Relaxed structures: NaCu2

One point defect at a time was put into NaCu2: Na vacancy; Cu vacancy. The perfect cell has 48 atoms. Its lattice was held, and the atoms relaxed.

NaCu2 (Fd-3m), relaxed in r2SCAN:
{"group": "Fd-3m", "origin": 2, "cell": {"a": 7.142}, "sites": [["Cu", "16d", 0, 0, 0.5], ["Na", "8a", 0.125, 0.125, 0.125]]}

A neutral Na vacancy in NaCu2 (Fd-3m), 48-atom cell, relaxed in r2SCAN:
{"group": "F-43m", "cell": {"a": 14.283}, "sites": [["Cu", "16e", 0.1874, 0.1874, 0.1874], ["Cu", "16e", 0.1877, 0.1877, 0.6877], ["Cu", "48h", 0.0626, 0.0626, 0.6879], ["Cu", "48h", 0.0627, 0.0627, 0.1875], ["Na", "4b", 0, 0, 0.5], ["Na", "16e", 0.119, 0.119, 0.881], ["Na", "16e", 0.1251, 0.1251, 0.3749], ["Na", "24g", 0.0013, 0.25, 0.75]]}

A neutral Na vacancy in NaCu2 (Fd-3m), 48-atom cell, relaxed in PBEsol:
{"group": "F-43m", "cell": {"a": 14.23}, "sites": [["Cu", "16e", 0.1874, 0.1874, 0.1874], ["Cu", "16e", 0.1877, 0.1877, 0.6877], ["Cu", "48h", 0.0626, 0.0626, 0.6879], ["Cu", "48h", 0.0626, 0.0626, 0.1873], ["Na", "4b", 0, 0, 0.5], ["Na", "16e", 0.1193, 0.1193, 0.8807], ["Na", "16e", 0.1251, 0.1251, 0.3749], ["Na", "24g", 0.0011, 0.25, 0.75]]}

A neutral Cu vacancy in NaCu2 (Fd-3m), 48-atom cell, relaxed in r2SCAN (doubtful: the result may have an error that comes from the set-up or the analysis):
{"group": "R-3m", "cell": {"a": 10.1, "c": 24.739}, "sites": [["Cu", "3a", 0, 0, 0], ["Cu", "9d", 0, 0.5, 0.5], ["Cu", "9e", 0, 0.5, 0], ["Cu", "18h", 0.0823, 0.1646, 0.4119], ["Cu", "18h", 0.0833, 0.1666, 0.9163], ["Cu", "36i", 0.0008, 0.2517, 0.2493], ["Na", "6c", 0, 0, 0.1865], ["Na", "6c", 0, 0, 0.3097], ["Na", "18h", 0.0017, 0.5008, 0.6868], ["Na", "18h", 0.0088, 0.5044, 0.1875]]}

A neutral Cu vacancy in NaCu2 (Fd-3m), 48-atom cell, relaxed in PBEsol (doubtful: the result may have an error that comes from the set-up or the analysis):
{"group": "R-3m", "cell": {"a": 10.062, "c": 24.647}, "sites": [["Cu", "3a", 0, 0, 0], ["Cu", "9d", 0, 0.5, 0.5], ["Cu", "9e", 0, 0.5, 0], ["Cu", "18h", 0.0823, 0.1647, 0.4122], ["Cu", "18h", 0.0833, 0.1665, 0.9163], ["Cu", "36i", 0.0007, 0.2516, 0.2494], ["Na", "6c", 0, 0, 0.1866], ["Na", "6c", 0, 0, 0.3098], ["Na", "18h", 0.0016, 0.5008, 0.6869], ["Na", "18h", 0.0086, 0.5043, 0.1874]]}
